Relaxed structures: MgTi2C

In MgTi2C, every Ti atom was replaced by Zr, Hf or Ta. Each began in the structure of MgTi2C, and the atoms and the lattice relaxed within its symmetry.

MgTi2C (R-3m), relaxed in MS0 (VASP):
{"group": "R-3m", "cell": {"a": 3.096, "c": 22.238}, "sites": [["C", "3b", 0, 0, 0.5], ["Mg", "3a", 0, 0, 0], ["Ti", "6c", 0, 0, 0.2176]]}

MgTi2C (R-3m), relaxed in r2SCAN+SOC (our DFT code):
{"group": "R-3m", "cell": {"a": 3.089, "c": 22.301}, "sites": [["C", "3b", 0, 0, 0.5], ["Mg", "3a", 0, 0, 0], ["Ti", "6c", 0, 0, 0.217]]}

MgTi2C (R-3m), relaxed in HSEsol (our DFT code):
{"group": "R-3m", "cell": {"a": 3.051, "c": 22.093}, "sites": [["C", "3b", 0, 0, 0.5], ["Mg", "3a", 0, 0, 0], ["Ti", "6c", 0, 0, 0.217]]}

MgZr2C (R-3m), relaxed in PBEsol (our DFT code):
{"group": "R-3m", "cell": {"a": 3.298, "c": 23.393}, "sites": [["C", "3b", 0, 0, 0.5], ["Mg", "3a", 0, 0, 0], ["Zr", "6c", 0, 0, 0.2196]]}

MgZr2C (R-3m), relaxed in r2SCAN+SOC (our DFT code):
{"group": "R-3m", "cell": {"a": 3.326, "c": 23.617}, "sites": [["C", "3b", 0, 0, 0.5], ["Mg", "3a", 0, 0, 0], ["Zr", "6c", 0, 0, 0.2195]]}

MgZr2C (R-3m), relaxed in HSEsol (our DFT code):
{"group": "R-3m", "cell": {"a": 3.295, "c": 23.45}, "sites": [["C", "3b", 0, 0, 0.5], ["Mg", "3a", 0, 0, 0], ["Zr", "6c", 0, 0, 0.2193]]}

MgZr2C (R-3m), relaxed in HSE06 (our DFT code):
{"group": "R-3m", "cell": {"a": 3.315, "c": 23.599}, "sites": [["C", "3b", 0, 0, 0.5], ["Mg", "3a", 0, 0, 0], ["Zr", "6c", 0, 0, 0.2192]]}

MgHf2C (R-3m), relaxed in HSEsol (our DFT code):
{"group": "R-3m", "cell": {"a": 3.256, "c": 23.196}, "sites": [["C", "3b", 0, 0, 0.5], ["Hf", "6c", 0, 0, 0.2195], ["Mg", "3a", 0, 0, 0]]}

MgTa2C (R-3m), relaxed in PBEsol (our DFT code):
{"group": "R-3m", "cell": {"a": 3.091, "c": 22.443}, "sites": [["C", "3b", 0, 0, 0.5], ["Mg", "3a", 0, 0, 0], ["Ta", "6c", 0, 0, 0.2208]]}

MgTa2C (R-3m), relaxed in MS0 (VASP):
{"group": "R-3m", "cell": {"a": 3.095, "c": 22.475}, "sites": [["C", "3b", 0, 0, 0.5], ["Mg", "3a", 0, 0, 0], ["Ta", "6c", 0, 0, 0.2206]]}

MgTa2C (R-3m), relaxed in r2SCAN+SOC (our DFT code):
{"group": "R-3m", "cell": {"a": 3.101, "c": 22.594}, "sites": [["C", "3b", 0, 0, 0.5], ["Mg", "3a", 0, 0, 0], ["Ta", "6c", 0, 0, 0.2208]]}

MgTa2C (R-3m), relaxed in HSEsol (our DFT code):
{"group": "R-3m", "cell": {"a": 3.08, "c": 22.459}, "sites": [["C", "3b", 0, 0, 0.5], ["Mg", "3a", 0, 0, 0], ["Ta", "6c", 0, 0, 0.2207]]}

MgTa2C (R-3m), relaxed in HSE06 (our DFT code):
{"group": "R-3m", "cell": {"a": 3.096, "c": 22.594}, "sites": [["C", "3b", 0, 0, 0.5], ["Mg", "3a", 0, 0, 0], ["Ta", "6c", 0, 0, 0.2206]]}

MgZr2C (R-3m), held on the lattice of MgTi2C, relaxed in r2SCAN (our DFT code):
{"group": "R-3m", "cell": {"a": 3.089, "c": 22.301}, "sites": [["C", "3b", 0, 0, 0.5], ["Mg", "3a", 0, 0, 0], ["Zr", "6c", 0, 0, 0.2246]]}

MgZr2C (R-3m), held on the lattice of MgTi2C, relaxed in PBEsol (our DFT code):
{"group": "R-3m", "cell": {"a": 3.069, "c": 22.107}, "sites": [["C", "3b", 0, 0, 0.5], ["Mg", "3a", 0, 0, 0], ["Zr", "6c", 0, 0, 0.2247]]}

MgZr2C (R-3m), held on the lattice of MgTi2C, relaxed in r2SCAN+SOC (our DFT code):
{"group": "R-3m", "cell": {"a": 3.089, "c": 22.301}, "sites": [["C", "3b", 0, 0, 0.5], ["Mg", "3a", 0, 0, 0], ["Zr", "6c", 0, 0, 0.2246]]}

MgZr2C (R-3m), held on the lattice of MgTi2C, relaxed in HSEsol (our DFT code):
{"group": "R-3m", "cell": {"a": 3.052, "c": 22.092}, "sites": [["C", "3b", 0, 0, 0.5], ["Mg", "3a", 0, 0, 0], ["Zr", "6c", 0, 0, 0.2246]]}

MgZr2C (R-3m), held on the lattice of MgTi2C, relaxed in HSE06 (our DFT code):
{"group": "R-3m", "cell": {"a": 3.071, "c": 22.241}, "sites": [["C", "3b", 0, 0, 0.5], ["Mg", "3a", 0, 0, 0], ["Zr", "6c", 0, 0, 0.2243]]}
